Magnetic moments of Nb2MnRu5C2 (P4/mbm)

The starting structure is that of Nb3Ru5B2 (P4/mbm), with the Nb on one of its sites replaced by Mn, and B replaced by C.

Method
VASP relaxed the atoms and the lattice in PBE, with PBE PAW potentials (C, Mn_pv, Nb_pv, Ru_pv), a 520 eV cutoff, Gaussian smearing of 0.1 eV and 3×3×9 k-points along the computed cell's own vectors. The spins are collinear and spin–orbit coupling is left out, so no moment has an orbital part. An atom's moment is the part within a sphere round it, so the atoms' moments needn't add up to the cell's. In a test, such moments on V to Ni lay typically 0.2 to 0.4 μB from measured ordered moments. In a test, a search of spin orders like the one below ended with antiparallel spins for three in four known antiferromagnets, and with parallel ones for seven in eight ferromagnets.

Computing times, on virtual CPUs of a shared Intel Xeon server
Method | k-points | Work | Runs | Total CPU time
PBE (VASP) | 3×3×9 | 1 cell of 20 atoms, relaxed | 5 | 2.3 h
A total includes any relaxation, mostly from another method's geometry, and further runs for band edges, spin states, other properties or references, whose cells and meshes can differ.

The PBE formation energy is against the pure elements, each relaxed by the same method, and has no fitted corrections. In a test on known compounds, such values lay typically 0.05 eV per atom from measured enthalpies, and over 0.18 in one case of ten. It doesn't show whether the crystal is stable against other compounds.

Results
Net spin moment of the 20-atom cell: PBE gives 0.00 μB
Formation energy: PBE gives −0.040 eV/atom
Volume: PBE gives 12.84 Å³ per atom

In PBE the state given has antiparallel spins that cancel, and no gap or one of under 0.1 eV. Its spins started with sizes of 4 μB on Mn. The crystal was first relaxed from a start with parallel spins, and one other pattern of signs was then tried at that geometry. That lay 12 meV per atom of Mn below the first state, so it was relaxed in its turn and is the one given. The first had parallel spins, with a net moment of 7.41 μB for this cell. An order that wasn't tried may lie lower. The relaxation kept the symmetry of the atoms and their starting spins. Any distortions of under 0.02 Å were then averaged out.

Structure
The crystal is tetragonal (P4/mbm). Its 20-atom cell in extended XYZ format, in Å:
20
Lattice="9.4152 0 0 0 9.4152 0 0 0 2.896" pbc="T T T"
C 5.875 8.247 0
C 3.54 1.168 0
C 1.168 5.875 0
C 8.247 3.54 0
Mn 4.708 4.708 0
Mn 0 0 0
Nb 7.718 6.405 0
Nb 1.697 3.01 0
Nb 3.01 7.718 0
Nb 6.405 1.697 0
Ru 5.355 6.805 1.448
Ru 4.061 2.61 1.448
Ru 0.647 7.318 1.448
Ru 8.768 2.098 1.448
Ru 2.61 5.355 1.448
Ru 6.805 4.061 1.448
Ru 2.098 0.647 1.448
Ru 7.318 8.768 1.448
Ru 4.708 0 1.448
Ru 0 4.708 1.448

Spin moments in μB, in the same order of atoms:
PBE: 0.00 0.00 0.00 0.00 3.39 −3.39 0.00 0.00 0.00 0.00 0.06 0.06 −0.06 −0.06 0.06 0.06 −0.06 −0.06 0.00 0.00